Relaxed structures: WMoReS6

Sheets with different numbers of (001) layers were taken from layered WMoReS6, stacked as in the bulk. Indices refer to the conventional cell of the ordered crystal (Cm). Each sheet stands free in vacuum, and its atoms and in-plane lattice relaxed.

WMoReS6 (Cm), relaxed in r2SCAN+D3(BJ) (VASP):
{"group": "Cm", "cell": {"a": 16.654, "b": 3.159, "c": 6.376, "beta": 106.65}, "sites": [["Mo", "2a", 0.0055, 0, 0.0006], ["Re", "2a", 0.328, 0, 0.0006], ["S", "2a", 0.0287, 0.5, 0.7434], ["S", "2a", 0.0852, 0.5, 0.2574], ["S", "2a", 0.1935, 0, 0.7446], ["S", "2a", 0.2498, 0, 0.2571], ["S", "2a", 0.3621, 0.5, 0.7562], ["S", "2a", 0.4156, 0.5, 0.2452], ["W", "2a", 0.1657, 0.5, 0.0009]]}

WMoReS6 (Cm), relaxed in rev-vdW-DF2 (VASP):
{"group": "Cm", "cell": {"a": 16.539, "b": 3.151, "c": 6.388, "beta": 106.52}, "sites": [["Mo", "2a", 0.0046, 0, 0.0007], ["Re", "2a", 0.3287, 0, 0.0005], ["S", "2a", 0.0281, 0.5, 0.7403], ["S", "2a", 0.0853, 0.5, 0.2607], ["S", "2a", 0.1932, 0, 0.7403], ["S", "2a", 0.2505, 0, 0.2613], ["S", "2a", 0.3614, 0.5, 0.7507], ["S", "2a", 0.4161, 0.5, 0.2505], ["W", "2a", 0.1661, 0.5, 0.001]]}

A sheet of WMoReS6 (Cm), 1 layer, relaxed in r2SCAN+D3(BJ) (VASP):
9
Lattice="8.5128 0.0123 0 -0.5917 3.106 0 0 0 16.1903" pbc="T T F"
S 3.637 0.693 6.531
S 0.642 1.732 6.528
S 6.094 2.77 6.613
Mo 0.099 0.019 8.096
Re 5.379 1.025 8.096
W 2.423 2.071 8.096
S 6.094 2.77 9.579
S 3.637 0.693 9.661
S 0.642 1.732 9.664

A sheet of WMoReS6 (Cm), 1 layer, relaxed in rev-vdW-DF2 (VASP):
9
Lattice="8.482 0.0127 0 -0.5894 3.0939 0 0 0 16.1903" pbc="T T F"
S 3.623 0.69 6.505
S 0.64 1.725 6.508
S 6.076 2.761 6.594
Mo 0.098 0.019 8.096
Re 5.353 1.02 8.096
W 2.417 2.064 8.096
S 6.076 2.761 9.598
S 3.623 0.69 9.687
S 0.64 1.725 9.684

A sheet of WMoReS6 (Cm), 2 layers, relaxed in r2SCAN+D3(BJ) (VASP):
18
Lattice="8.4968 0.0105 0 -0.5912 3.1035 0 0 0 22.3148" pbc="T T F"
S 3.635 0.692 6.522
S 0.642 1.73 6.518
S 6.085 2.767 6.606
Mo 0.1 0.019 8.09
Re 5.374 1.024 8.091
W 2.422 2.069 8.088
S 6.086 2.767 9.58
S 3.634 0.692 9.655
S 0.643 1.73 9.66
S 5.43 1.034 12.661
S 2.438 2.073 12.66
S 7.879 3.109 12.736
Mo 1.891 0.36 14.226
Re 7.171 1.366 14.226
W 4.218 2.411 14.228
S 7.88 3.109 15.711
S 5.43 1.034 15.793
S 2.437 2.072 15.798

A sheet of WMoReS6 (Cm), 2 layers, relaxed in rev-vdW-DF2 (VASP):
18
Lattice="8.4392 0.005 0 -0.5892 3.093 0 0 0 22.3148" pbc="T T F"
S 3.611 0.688 6.497
S 0.632 1.723 6.501
S 6.042 2.754 6.579
Mo 0.085 0.016 8.093
Re 5.343 1.018 8.093
W 2.41 2.062 8.09
S 6.043 2.754 9.619
S 3.611 0.688 9.688
S 0.633 1.723 9.687
S 5.396 1.028 12.626
S 2.419 2.063 12.632
S 7.824 3.093 12.699
Mo 1.869 0.356 14.223
Re 7.126 1.357 14.225
W 4.195 2.402 14.225
S 7.827 3.094 15.737
S 5.395 1.028 15.819
S 2.416 2.063 15.815
